Relaxed structures: Ir3Co8Ni3

The amount of Fe in Ir3Co8Ni3 was varied, by putting it in place of one Co atom (site 2 of 8) in cells of 42 and 14 atoms. In each cell the atoms and the lattice relaxed.

Fe substituting for Co (site 2 of 8) in Ir3Co8Ni3 (P3m1), 4.17% Fe, spin-polarized, relaxed in PBE (VASP):
{"group": "P31m", "cell": {"a": 4.513, "c": 28.589}, "sites": [["Co", "1a", 0, 0, 0.3156], ["Co", "1a", 0, 0, 0.4656], ["Co", "1a", 0, 0, 0.6024], ["Co", "2b", "1/3", "2/3", 0.1771], ["Co", "2b", "1/3", "2/3", 0.316], ["Co", "2b", "1/3", "2/3", 0.4657], ["Co", "2b", "1/3", "2/3", 0.6024], ["Co", "3c", 0, 0.3332, 0.8214], ["Co", "3c", 0, 0.3333, 0.9711], ["Co", "3c", 0, 0.3334, 0.534], ["Co", "3c", 0, 0.3346, 0.1094], ["Fe", "1a", 0, 0, 0.1771], ["Ir", "1a", 0, 0, 0.8964], ["Ir", "2b", "1/3", "2/3", 0.8962], ["Ir", "3c", 0, 0.3333, 0.3906], ["Ir", "3c", 0, 0.3333, 0.6767], ["Ni", "1a", 0, 0, 0.0402], ["Ni", "1a", 0, 0, 0.7528], ["Ni", "2b", "1/3", "2/3", 0.0397], ["Ni", "2b", "1/3", "2/3", 0.7528], ["Ni", "3c", 0, 0.335, 0.247]]}

Fe substituting for Co (site 2 of 8) in Ir3Co8Ni3 (P3m1), 12.5% Fe, spin-polarized, relaxed in PBE (VASP) (doubtful):
14
Lattice="2.6059 0 0 -1.3029 2.2568 0 0 0 28.7186" pbc="T T T"
Ni 0 1.505 1.109
Co 1.303 0.752 3.081
Fe 0 1.505 5.117
Ni 1.303 0.752 7.131
Co 0 1.505 9.106
Ir 1.303 0.752 11.244
Co 0 1.505 13.393
Co 1.303 0.752 15.349
Co 0 1.505 17.307
Ir 1.303 0.752 19.434
Ni 0 1.505 21.613
Co 1.303 0.752 23.573
Ir 0 1.505 25.715
Co 1.303 0.752 27.857
